Relaxed structures: NiPS3

One point defect at a time was put into NiPS3: P vacancy; S vacancy (site 1 of 2); C interstitial. The perfect cell has 30 atoms. Its lattice was held, and the atoms relaxed.

A neutral P vacancy in NiPS3 (C2/m), 30-atom cell, spin-polarized, relaxed in rev-vdW-DF2 (VASP):
29
Lattice="-0.9798 -5.012 -6.2497 -0.9798 5.012 -6.2497 7.6985 0 -6.2431" pbc="T T T"
S 5.828 -0.052 -13.962
S 5.795 -3.363 -13.747
S -0.06 -0.024 -13.747
S 5.746 3.384 -13.743
P 3.829 0.001 -13.477
P 3.846 0.002 -11.275
S 4.813 -1.769 -10.916
S 1.824 0.042 -10.924
S 4.887 1.722 -10.901
S 0.926 -1.769 -7.903
S 3.914 0.041 -7.894
S 0.851 1.721 -7.918
S 3.843 -3.254 -7.693
S 3.759 3.304 -7.694
P 1.893 0.002 -7.543
Ni 1.882 -3.356 -6.283
Ni -0.979 -1.728 -6.288
Ni 4.85 -1.636 -6.287
Ni -0.98 1.703 -6.288
Ni 4.836 1.656 -6.286
Ni 1.869 3.376 -6.282
P 1.909 0.001 -5.342
S -0.056 -3.363 -5.072
S 5.799 -0.024 -5.071
S -0.007 3.384 -5.075
S 2.96 -1.708 -4.875
S -0.09 -0.052 -4.857
S 2.875 1.758 -4.875
P 0 -0.003 -0.038

A neutral S vacancy (site 1 of 2) in NiPS3 (C2/m), 30-atom cell, spin-polarized, relaxed in rev-vdW-DF2 (VASP):
29
Lattice="-0.9798 -5.012 -6.2497 -0.9798 5.012 -6.2497 7.6985 0 -6.2431" pbc="T T T"
P 5.818 0.127 -17.358
S 5.816 0.07 -14.092
S 5.725 -3.269 -13.913
S 0.049 0.02 -13.92
S 5.767 3.352 -13.9
P 3.807 -0.018 -13.661
Ni 6.683 -1.509 -12.642
Ni 6.704 1.666 -12.483
Ni 3.831 3.322 -12.495
P 3.823 -0.007 -11.464
S 4.859 -1.748 -11.059
S 1.793 0.017 -11.063
S 1.925 -3.292 -10.996
S 4.823 1.722 -11.01
S 1.88 3.207 -11.028
S 3.878 -3.252 -7.869
S 3.906 -0.026 -7.768
S 0.88 1.712 -7.772
S 3.788 3.247 -7.779
S 0.874 -1.799 -7.691
P 1.9 -0.012 -7.347
Ni 2.077 -3.285 -6.404
Ni 4.803 1.634 -6.216
Ni 1.877 3.313 -6.225
P 1.901 -0.022 -5.161
S -0.12 -0.088 -4.763
S 5.652 -0.07 -4.762
S -0.016 3.204 -4.757
P 0.038 0.068 -0.813

A neutral C interstitial in NiPS3 (C2/m), 30-atom cell, spin-polarized, relaxed in rev-vdW-DF2 (VASP):
31
Lattice="-0.9798 -5.012 -6.2497 -0.9798 5.012 -6.2497 7.6985 0 -6.2431" pbc="T T T"
P 5.763 -0.087 -17.623
P 3.855 0.971 -14.763
S 5.756 -3.339 -13.951
S 0.099 -0.023 -13.956
S 5.723 3.219 -14.009
S 3.049 -1.781 -13.871
S 5.862 -0.28 -13.75
C 4.045 -0.322 -13.473
Ni 1.02 -1.703 -12.509
Ni 6.707 1.588 -12.485
Ni 3.853 -3.355 -12.401
Ni 6.725 -1.785 -12.305
P 3.84 -0.032 -11.672
S 1.877 -0.018 -11.106
S 4.776 1.692 -11.132
S 1.932 -3.282 -10.908
S 4.803 -1.738 -10.948
S -0.966 1.641 -10.856
S 1.917 3.261 -10.918
S 3.425 -2.827 -7.746
S 0.789 -1.687 -7.663
S 3.913 0.109 -7.683
S 0.906 1.746 -7.701
P 1.883 0.018 -7.257
Ni 4.732 -1.646 -6.302
Ni 1.839 -3.334 -6.185
P 1.902 -0.008 -5.061
S 5.65 -0.137 -4.829
S 0.034 3.204 -4.711
S -0.102 -0.026 -4.632
P 0.04 -0.066 -1.071
